Computed properties of CuInF4 (R-3m)

This crystal was modelled from CuGaF4 (R-3m; itself made from CdF2 by substitution) by replacing Ga by In.

How was it computed?
The geometry is from PBE (GPAW, 600 eV cutoff) under symmetry constraints. Values from the machine-learned potential SevenNet-0 follow a separate relaxation.

Computing times, on virtual CPUs of a shared server
Method | k-points | One run
PBE (GPAW) | 12×12×12 | 6 min on 8 CPUs
r2SCAN+rVV10 (VASP) | 12×12×12 | not given
SevenNet-0 | n/a | under 1 s on 1 CPU
One run is the wall time to compute the 6-atom cell from scratch, at fixed geometry with those k-points, plus any analysis of its bands, orbitals and charges, which differs between methods.

A machine-learned potential finds that this structure, once disturbed, distorts and gains at least 61 meV per atom. The density of states is a broadened average over interpolated bands, and can be 20% or more from the value at the Fermi level itself. The orbitals' densities at the program's own Fermi level add up to more than the PBE density of states. Two such values in three are over 10% too low, and some by half. PBE often misses the gap of magnetic compounds like this one. The spins were started parallel, and another order may lie lower.

What does the calculation predict?
Property | Method and value
Formation energy (eV/atom) | PBE gives −1.843, SevenNet-0 gives −1.874
Spin moment per atom (μB) | PBE gives 0.02
Volume per atom (Å³) | PBE gives 12.89, SevenNet-0 gives 12.77
Density of states at E_F (states/eV per atom) | PBE gives 0.35

It has no band gap in PBE, and the states at the Fermi level are mainly Cu d.

What is known of its stability?
At 0 K, SevenNet-0 finds it unstable against strain.

Where are the atoms?
The crystal is trigonal (R-3m). Its primitive cell in JSON:
{"lattice_angstrom": [[-1.9271, 3.3378, 0.0], [1.9271, 3.3378, 0.0], [-1.9271, -1.1126, -6.0112]], "species": ["F", "F", "F", "F", "Cu", "In"], "fractional": [[0.3834, 0.2331, 0.8497], [0.136, 0.7281, 0.5921], [0.864, 0.2719, 0.4079], [0.6166, 0.7669, 0.1503], [0.0, 0.0, 0.0], [0.5, 0.0, 0.5]]}